Relaxed structures: Sr2HfSnO6

In Sr2HfSnO6, every Hf atom was replaced by Ti, Zr or Nb. Each began in the structure of Sr2HfSnO6, and the atoms and the lattice relaxed within its symmetry.

Sr2TiSnO6 (P4/m), unstable to distortion according to a learned potential, relaxed in PBE (VASP):
{"group": "P4/m", "cell": {"a": 5.652, "c": 4.074}, "sites": [["O", "1a", 0, 0, 0], ["O", "1c", 0.5, 0.5, 0], ["O", "4k", 0.206, 0.2806, 0.5], ["Sn", "1d", 0.5, 0.5, 0.5], ["Sr", "2e", 0, 0.5, 0], ["Ti", "1b", 0, 0, 0.5]]}

Sr2ZrSnO6 (P4/m), unstable to distortion according to a learned potential, relaxed in PBE (VASP):
{"group": "P4/m", "cell": {"a": 5.78, "c": 4.198}, "sites": [["O", "1a", 0, 0, 0], ["O", "1c", 0.5, 0.5, 0], ["O", "4k", 0.2005, 0.3016, 0.5], ["Sn", "1d", 0.5, 0.5, 0.5], ["Sr", "2e", 0, 0.5, 0], ["Zr", "1b", 0, 0, 0.5]]}

Sr2NbSnO6 (P4/m), unstable to distortion according to a learned potential, relaxed in PBE (VASP):
{"group": "P4/m", "cell": {"a": 5.858, "c": 4.18}, "sites": [["Nb", "1b", 0, 0, 0.5], ["O", "1a", 0, 0, 0], ["O", "1c", 0.5, 0.5, 0], ["O", "4k", 0.1698, 0.2932, 0.5], ["Sn", "1d", 0.5, 0.5, 0.5], ["Sr", "2e", 0, 0.5, 0]]}

Sr2TiSnO6 (P4/m), held on the lattice of Sr2HfSnO6, relaxed in PBE (VASP):
{"group": "P4/m", "cell": {"a": 5.762, "c": 4.174}, "sites": [["O", "1a", 0, 0, 0], ["O", "1c", 0.5, 0.5, 0], ["O", "4k", 0.2091, 0.2771, 0.5], ["Sn", "1d", 0.5, 0.5, 0.5], ["Sr", "2e", 0, 0.5, 0], ["Ti", "1b", 0, 0, 0.5]]}
